Relaxed structures: GdAgGe

Biaxial strain was applied to GdAgGe in the (0001) plane. Positive strain is tensile. The atoms and the rest of the lattice relaxed, so that the only stress is the imposed one.

GdAgGe (P-62m), -0.8% biaxial strain in the (0001) plane, spin-polarized, relaxed in PBEsol (VASP):
{"group": "P-62m", "cell": {"a": 7.027, "c": 4.241}, "sites": [["Ag", "3g", 0, 0.7524, 0.5], ["Gd", "3f", 0, 0.4188, 0], ["Ge", "1a", 0, 0, 0], ["Ge", "2d", "1/3", "2/3", 0.5]]}

GdAgGe (P-62m), +0.8% biaxial strain in the (0001) plane, spin-polarized, relaxed in PBEsol (VASP):
{"group": "P-62m", "cell": {"a": 7.14, "c": 4.181}, "sites": [["Ag", "3g", 0, 0.7502, 0.5], ["Gd", "3f", 0, 0.4159, 0], ["Ge", "1a", 0, 0, 0], ["Ge", "2d", "1/3", "2/3", 0.5]]}

GdAgGe (P-62m), +1.6% biaxial strain in the (0001) plane, spin-polarized, relaxed in PBEsol (VASP):
{"group": "P-62m", "cell": {"a": 7.197, "c": 4.15}, "sites": [["Ag", "3g", 0, 0.7489, 0.5], ["Gd", "3f", 0, 0.4145, 0], ["Ge", "1a", 0, 0, 0], ["Ge", "2d", "1/3", "2/3", 0.5]]}

GdAgGe (P-62m), +1.6% biaxial strain in the (0001) plane, other dimensions held, spin-polarized, relaxed in PBEsol (VASP):
{"group": "P-62m", "cell": {"a": 7.197, "c": 4.212}, "sites": [["Ag", "3g", 0, 0.7499, 0.5], ["Gd", "3f", 0, 0.4156, 0], ["Ge", "1a", 0, 0, 0], ["Ge", "2d", "1/3", "2/3", 0.5]]}
